Relaxed structures: InGaN2

Biaxial strain was applied to InGaN2 in the (0001) plane. Positive strain is tensile. Indices refer to the conventional cell of the ordered crystal (R3m). The atoms and the rest of the lattice relaxed, so that the only stress is the imposed one.

InGaN2 (R3m), -1% biaxial strain in the (0001) plane, relaxed in r2SCAN (VASP):
{"group": "R3m", "cell": {"a": 3.326, "c": 16.675}, "sites": [["Ga", "3a", 0, 0, 0.4987], ["In", "3a", 0, 0, 0.9989], ["N", "3a", 0, 0, 0.3836], ["N", "3a", 0, 0, 0.8688]]}

InGaN2 (R3m), -1% biaxial strain in the (0001) plane, relaxed in PBEsol (Quantum ESPRESSO):
{"group": "R3m", "cell": {"a": 3.314, "c": 16.62}, "sites": [["Ga", "3a", 0, 0, 0.4989], ["In", "3a", 0, 0, 0.9988], ["N", "3a", 0, 0, 0.3834], ["N", "3a", 0, 0, 0.8689]]}

InGaN2 (R3m), +1% biaxial strain in the (0001) plane, relaxed in r2SCAN (VASP):
{"group": "R3m", "cell": {"a": 3.393, "c": 16.497}, "sites": [["Ga", "3a", 0, 0, 0.5008], ["In", "3a", 0, 0, 0.9999], ["N", "3a", 0, 0, 0.1318], ["N", "3a", 0, 0, 0.6175]]}

InGaN2 (R3m), +1% biaxial strain in the (0001) plane, relaxed in PBEsol (Quantum ESPRESSO):
{"group": "R3m", "cell": {"a": 3.381, "c": 16.436}, "sites": [["Ga", "3a", 0, 0, 0.5006], ["In", "3a", 0, 0, 0], ["N", "3a", 0, 0, 0.1317], ["N", "3a", 0, 0, 0.6177]]}

InGaN2 (R3m), +2% biaxial strain in the (0001) plane, relaxed in r2SCAN (VASP):
{"group": "R3m", "cell": {"a": 3.427, "c": 16.412}, "sites": [["Ga", "3a", 0, 0, 0.5006], ["In", "3a", 0, 0, 0.9993], ["N", "3a", 0, 0, 0.132], ["N", "3a", 0, 0, 0.6181]]}

InGaN2 (R3m), +2% biaxial strain in the (0001) plane, relaxed in PBEsol (Quantum ESPRESSO):
{"group": "R3m", "cell": {"a": 3.414, "c": 16.347}, "sites": [["Ga", "3a", 0, 0, 0.4996], ["In", "3a", 0, 0, 0.0006], ["N", "3a", 0, 0, 0.3817], ["N", "3a", 0, 0, 0.8681]]}

InGaN2 (R3m), +2% biaxial strain in the (0001) plane, other dimensions held, relaxed in r2SCAN (VASP):
{"group": "R3m", "cell": {"a": 3.427, "c": 16.586}, "sites": [["Ga", "3a", 0, 0, 0.501], ["In", "3a", 0, 0, 0.9996], ["N", "3a", 0, 0, 0.1317], ["N", "3a", 0, 0, 0.6178]]}

InGaN2 (R3m), +2% biaxial strain in the (0001) plane, other dimensions held, relaxed in PBEsol (Quantum ESPRESSO):
{"group": "R3m", "cell": {"a": 3.414, "c": 16.527}, "sites": [["Ga", "3a", 0, 0, 0.4992], ["In", "3a", 0, 0, 0.0003], ["N", "3a", 0, 0, 0.382], ["N", "3a", 0, 0, 0.8684]]}
